Relaxed structures: In5AlAs2Sb4

In In5AlAs2Sb4, every Al atom was replaced by B or Ga. Each began in the structure of In5AlAs2Sb4, and the atoms and the lattice relaxed within its symmetry.

In5AlAs2Sb4 (P3m1), relaxed in vdW-DF-cx (VASP):
{"group": "P3m1", "cell": {"a": 4.479, "c": 21.953}, "sites": [["Al", "1a", 0, 0, 0.4997], ["As", "1a", 0, 0, 0.3874], ["As", "1b", "1/3", "2/3", 0.527], ["In", "1a", 0, 0, 0.9997], ["In", "1b", "1/3", "2/3", 0.1755], ["In", "1b", "1/3", "2/3", 0.6481], ["In", "1c", "2/3", "1/3", 0.3516], ["In", "1c", "2/3", "1/3", 0.8239], ["Sb", "1a", 0, 0, 0.8715], ["Sb", "1b", "1/3", "2/3", 0.0471], ["Sb", "1c", "2/3", "1/3", 0.2226], ["Sb", "1c", "2/3", "1/3", 0.6958]]}

In5AlAs2Sb4 (P3m1), relaxed in SG4 (VASP):
{"group": "P3m1", "cell": {"a": 4.461, "c": 21.846}, "sites": [["Al", "1a", 0, 0, 0.4998], ["As", "1a", 0, 0, 0.3876], ["As", "1b", "1/3", "2/3", 0.5267], ["In", "1a", 0, 0, 0.9997], ["In", "1b", "1/3", "2/3", 0.1758], ["In", "1b", "1/3", "2/3", 0.6477], ["In", "1c", "2/3", "1/3", 0.3522], ["In", "1c", "2/3", "1/3", 0.8236], ["Sb", "1a", 0, 0, 0.8713], ["Sb", "1b", "1/3", "2/3", 0.0472], ["Sb", "1c", "2/3", "1/3", 0.2229], ["Sb", "1c", "2/3", "1/3", 0.6955]]}

In5AlAs2Sb4 (P3m1), relaxed in HISS+SOC (our DFT code):
{"group": "P3m1", "cell": {"a": 4.447, "c": 21.782}, "sites": [["Al", "1a", 0, 0, 0.4991], ["As", "1a", 0, 0, 0.3868], ["As", "1b", "1/3", "2/3", 0.529], ["In", "1a", 0, 0, 0.9999], ["In", "1b", "1/3", "2/3", 0.1745], ["In", "1b", "1/3", "2/3", 0.6504], ["In", "1c", "2/3", "1/3", 0.3493], ["In", "1c", "2/3", "1/3", 0.8253], ["Sb", "1a", 0, 0, 0.8715], ["Sb", "1b", "1/3", "2/3", 0.0463], ["Sb", "1c", "2/3", "1/3", 0.221], ["Sb", "1c", "2/3", "1/3", 0.6968]]}

In5BAs2Sb4 (P3m1), unstable to distortion according to a learned potential, relaxed in PBEsol (our DFT code):
{"group": "P3m1", "cell": {"a": 4.396, "c": 21.59}, "sites": [["As", "1a", 0, 0, 0.3985], ["As", "1b", "1/3", "2/3", 0.5184], ["B", "1a", 0, 0, 0.4929], ["In", "1a", 0, 0, 0.9999], ["In", "1b", "1/3", "2/3", 0.1798], ["In", "1b", "1/3", "2/3", 0.6398], ["In", "1c", "2/3", "1/3", 0.3602], ["In", "1c", "2/3", "1/3", 0.8197], ["Sb", "1a", 0, 0, 0.8704], ["Sb", "1b", "1/3", "2/3", 0.0501], ["Sb", "1c", "2/3", "1/3", 0.2297], ["Sb", "1c", "2/3", "1/3", 0.6907]]}

In5GaAs2Sb4 (P3m1), relaxed in PBEsol (our DFT code):
{"group": "P3m1", "cell": {"a": 4.468, "c": 21.892}, "sites": [["As", "1a", 0, 0, 0.3866], ["As", "1b", "1/3", "2/3", 0.5281], ["Ga", "1a", 0, 0, 0.4992], ["In", "1a", 0, 0, 0.9997], ["In", "1b", "1/3", "2/3", 0.1755], ["In", "1b", "1/3", "2/3", 0.6482], ["In", "1c", "2/3", "1/3", 0.3518], ["In", "1c", "2/3", "1/3", 0.8238], ["Sb", "1a", 0, 0, 0.8716], ["Sb", "1b", "1/3", "2/3", 0.0471], ["Sb", "1c", "2/3", "1/3", 0.2224], ["Sb", "1c", "2/3", "1/3", 0.6961]]}

In5GaAs2Sb4 (P3m1), relaxed in vdW-DF-cx (VASP):
{"group": "P3m1", "cell": {"a": 4.483, "c": 21.972}, "sites": [["As", "1a", 0, 0, 0.3866], ["As", "1b", "1/3", "2/3", 0.5279], ["Ga", "1a", 0, 0, 0.4993], ["In", "1a", 0, 0, 0.9997], ["In", "1b", "1/3", "2/3", 0.1755], ["In", "1b", "1/3", "2/3", 0.6481], ["In", "1c", "2/3", "1/3", 0.3518], ["In", "1c", "2/3", "1/3", 0.8238], ["Sb", "1a", 0, 0, 0.8716], ["Sb", "1b", "1/3", "2/3", 0.0472], ["Sb", "1c", "2/3", "1/3", 0.2225], ["Sb", "1c", "2/3", "1/3", 0.696]]}

In5GaAs2Sb4 (P3m1), relaxed in SG4 (VASP):
{"group": "P3m1", "cell": {"a": 4.462, "c": 21.876}, "sites": [["As", "1a", 0, 0, 0.3867], ["As", "1b", "1/3", "2/3", 0.5276], ["Ga", "1a", 0, 0, 0.4993], ["In", "1a", 0, 0, 0.9997], ["In", "1b", "1/3", "2/3", 0.1757], ["In", "1b", "1/3", "2/3", 0.6478], ["In", "1c", "2/3", "1/3", 0.3521], ["In", "1c", "2/3", "1/3", 0.8236], ["Sb", "1a", 0, 0, 0.8715], ["Sb", "1b", "1/3", "2/3", 0.0473], ["Sb", "1c", "2/3", "1/3", 0.2228], ["Sb", "1c", "2/3", "1/3", 0.6958]]}

In5GaAs2Sb4 (P3m1), relaxed in HISS+SOC (our DFT code):
{"group": "P3m1", "cell": {"a": 4.451, "c": 21.858}, "sites": [["As", "1a", 0, 0, 0.3866], ["As", "1b", "1/3", "2/3", 0.5293], ["Ga", "1a", 0, 0, 0.499], ["In", "1a", 0, 0, 0.9997], ["In", "1b", "1/3", "2/3", 0.1748], ["In", "1b", "1/3", "2/3", 0.6494], ["In", "1c", "2/3", "1/3", 0.3502], ["In", "1c", "2/3", "1/3", 0.8245], ["Sb", "1a", 0, 0, 0.8717], ["Sb", "1b", "1/3", "2/3", 0.0466], ["Sb", "1c", "2/3", "1/3", 0.2214], ["Sb", "1c", "2/3", "1/3", 0.6967]]}
